Computed properties of BaSrTiVO6 (Pmmm)

This crystal was built from Sr2TiVO6 (P4/mmm; itself made from SrTiO3 by substitution) by replacing 50% of the Sr by Ba in an ordered pattern.

How was it computed?
Structure relaxed by PBE in the program VASP. Relaxed separately: the machine-learned potential PET-OMat-S.

Computing times, on virtual CPUs of a shared server
Method | k-points | One run
PBE (VASP) | 6×6×8 | 3.2 min on 8 CPUs
revTPSS (VASP) | 6×6×8 | 6.3 min on 8 CPUs
PET-OMat-S | n/a | under 1 s on 1 CPU
One run is the wall time to compute the 10-atom cell from scratch, at fixed geometry with those k-points, plus any analysis of its bands, orbitals and charges, which differs between methods.

A machine-learned potential finds that this structure, once disturbed, distorts and gains at least 10 meV per atom. The density of states is a broadened average over interpolated bands, and can be 20% or more from the value at the Fermi level itself. PBE often misses the gap of magnetic compounds like this one. The spins were started parallel, and another order may lie lower. A review of the runs doubts the spin moment per atom, as the smearing may have much effect on the result.

Where are the atoms?
The crystal is orthorhombic (Pmmm). Its primitive cell in extended XYZ format, in Å:
10
Lattice="0 0 5.5937 -5.5939 0 0 0 -3.9361 0" pbc="T T T"
O 0 0 0
O -4.232 -1.968 4.19
O -4.232 -1.968 1.403
O -2.797 0 2.797
O -1.362 -1.968 1.403
O -1.362 -1.968 4.19
Ti -2.797 -1.968 2.797
V 0 -1.968 0
Ba -2.797 0 0
Sr 0 0 2.797

What does the calculation predict?
Method | Formation energy (eV/atom) | Spin moment per atom (μB) | Volume per atom (Å³) | Density of states within 0.4 eV of E_F (states/eV per atom)
PBE | −2.924 | 0.10 | 12.32 | 0.24
PET-OMat-S | n/a | n/a | 12.54 | n/a

It has no band gap in PBE, and the states at the Fermi level are mainly V d.

What is known of its stability?
At 0 K, PET-OMat-S finds it unstable, with imaginary vibration at the zone centre (down to 254i cm⁻¹).